Relaxed structures: MgZr2

Superlattices of MgZr2 and MgHf2 were built with (10-10) interfaces. Each has n planes of Zr and then n of Hf, and n was varied. Each stands free: its atoms and lattice relaxed, so the two kinds of layer share one in-plane lattice. The two pure crystals are given unstrained, in the same structure.

MgZr2 (R-3m), relaxed in r2SCAN:
{"group": "R-3m", "cell": {"a": 3.235, "c": 23.352}, "sites": [["Mg", "3a", 0, 0, 0], ["Zr", "6c", 0, 0, 0.2193]]}

MgZr2 (R-3m), relaxed in PBEsol:
{"group": "R-3m", "cell": {"a": 3.184, "c": 23.208}, "sites": [["Mg", "3a", 0, 0, 0], ["Zr", "6c", 0, 0, 0.2194]]}

MgHfZr (P2/m), 1 + 1 superlattice, relaxed in PBEsol:
{"group": "P2/m", "cell": {"a": 5.507, "b": 3.178, "c": 7.873, "beta": 103.44}, "sites": [["Hf", "2m", 0.2174, 0, 0.6574], ["Mg", "1a", 0, 0, 0], ["Mg", "1e", 0.5, 0.5, 0], ["Zr", "2n", 0.2798, 0.5, 0.3438]]}

MgHfZr (P21/m), 2 + 2 superlattice, relaxed in PBEsol:
{"group": "P2_1/m", "cell": {"a": 8.493, "b": 3.18, "c": 10.6, "beta": 110.56}, "sites": [["Hf", "2e", 0.3129, 0.75, 0.6569], ["Hf", "2e", 0.4396, 0.75, 0.0944], ["Mg", "2e", 0.1274, 0.25, 0.1253], ["Mg", "2e", 0.3774, 0.75, 0.3753], ["Zr", "2e", 0.0655, 0.25, 0.407], ["Zr", "2e", 0.1873, 0.25, 0.8443]]}

MgHf2 (R-3m), relaxed in PBEsol:
{"group": "R-3m", "cell": {"a": 3.162, "c": 22.829}, "sites": [["Hf", "6c", 0, 0, 0.2185], ["Mg", "3a", 0, 0, 0]]}
